Computed properties of Sc4ZnC2Bi (P-6m2)

The starting structure is a calculated one from the Open Quantum Materials Database.

How was it computed?
Our DFT code relaxed the cell in r2SCAN, with our DFT code's soft PAW datasets, plane waves to 500 eV, Gaussian smearing of 0.1 eV. That geometry also served for the hybrid HSE06 (our DFT code). A copy was also relaxed with PBEsol (our DFT code).

Computing times, on virtual CPUs of a shared AMD EPYC server
Method | k-points | One run
r2SCAN (our DFT code) | 14×14×3 | 63 s on 1 CPU
r2SCAN (VASP) | 14×14×3 | not given
PBEsol (our DFT code) | 14×14×3 | 51 s on 1 CPU
r2SCAN+rVV10 (our DFT code) | 14×14×3 | 42 s on 1 CPU
TASK (VASP) | 14×14×3 | not given
HSE06 (our DFT code) | 13×13×3 | 61 s on 8 CPUs
One run is the wall time to compute the 8-atom cell from scratch, at fixed geometry with those k-points, plus any analysis of its bands, orbitals and charges, which differs between methods.

The formation energy's elemental references include diamond-cubic C. HSE06 tends to make a metal's bands too wide and its moments too large, so a GGA is often nearer to measurement. The density of states is a broadened average over interpolated bands, and can be 20% or more from the value at the Fermi level itself.

Where are the atoms?
The crystal is hexagonal (P-6m2). Its primitive cell in POSCAR format:
Sc4ZnC2Bi
1.0
3.375 0 0
-1.6875 2.9229 0
0 0 14.655
C Sc Zn Bi
2 4 1 1
Direct
0.6667 0.3333 0.2478
0.6667 0.3333 0.7522
0 0 0.3245
0 0 0.6755
0.3333 0.6667 0.1587
0.3333 0.6667 0.8413
0 0 0
0.3333 0.6667 0.5

What does the calculation predict?
Property | Method and value
Formation energy (eV/atom) | r2SCAN gives −0.647, PBEsol gives −0.550
Volume per atom (Å³) | r2SCAN gives 18.07, PBEsol gives 17.58
Bulk modulus (GPa) | PBEsol gives 87
Density of states at E_F (states/eV per atom) | r2SCAN gives 0.56, HSE06 gives 0.38, PBEsol gives 0.67
Shear modulus (GPa) | PBEsol gives 44
Debye temperature from elasticity (K) | PBEsol gives 356

It has no band gap in r2SCAN, and the states at the Fermi level are mainly Sc d. It has none in HSE06 either. r2SCAN-L in the program VASP has no result, as it failed a test of convergence.

What is known of its stability?
At 0 K, PBEsol finds no imaginary vibration at the zone centre.